K4In4As3P (P1)

This crystal was modelled from KInP (C2/m) by replacing 75% of the P by As in an ordered pattern.

Method
Structure relaxed by HSE06 in our DFT code. Relaxed separately: r2SCAN (our DFT code) and the machine-learned potential PET-MAD-S 1.6+D3(BJ).

Computing times, on virtual CPUs of a shared AMD EPYC server
Method | k-points | One run
HSE06 (our DFT code) | 5×4×3 | 2.8 min on 4 CPUs
r2SCAN (our DFT code) | 5×4×3 | 3.4 min on 1 CPU
r2SCAN+D3(BJ) (our DFT code) | 5×4×3 | 2.3 min on 2 CPUs
DD-RSH-CAM (our DFT code) | 3×2×2 | 2.3 min on 1 CPU
PET-MAD-S 1.6+D3(BJ) | n/a | under 1 s on 1 CPU
One run is the wall time to compute the 12-atom cell from scratch, at fixed geometry with those k-points, plus any analysis of its bands, orbitals and charges, which differs between methods. One run of DD-RSH-CAM (our DFT code) leaves out the run for its permittivity.

The formation energy's elemental references include orthorhombic P.

Structure
The crystal is triclinic (P1). Its primitive cell in POSCAR format:
K4In4As3P
1.0
-5.5472 2.1573 -0.0051
5.5474 6.4725 0.0092
1.4655 4.3114 -7.7221
As P K In
3 1 4 4
Direct
0.1152 0.4794 0.224
0.6182 0.9787 0.2225
0.383 0.0228 0.7729
0.8829 0.5164 0.7844
0.9842 0.2297 0.6687
0.4851 0.7214 0.6696
0.0144 0.7715 0.3382
0.513 0.2736 0.3315
0.4615 0.2185 0.9484
0.9535 0.7115 0.9487
0.5438 0.7867 0.0458
0.045 0.2896 0.0453

Properties
Property | HSE06 | r2SCAN | PET-MAD-S 1.6+D3(BJ)
Band gap (eV) | 0.90 | 0.72 | n/a
Formation energy (eV/atom) | −0.494 | −0.570 | −0.584
Volume per atom (Å³) | 30.82 | 30.67 | 29.90
Harmonic-mean hole mass (m_e) | 0.73 | 0.79 | n/a

In HSE06 the gap is indirect. Local-orbital LDA in the program SIESTA disagrees on the band gap, giving 0.30 eV. BEEF-vdW typically makes a semiconductor's gap 0.9 eV too narrow. BEEF-vdW in the program VASP disagrees on the band gap, giving 0.44 eV.

Stability
At 0 K, PBEsol in our DFT code finds no imaginary vibration at the zone centre, though PET-MAD-S 1.6+D3(BJ) finds almost no stiffness against one strain.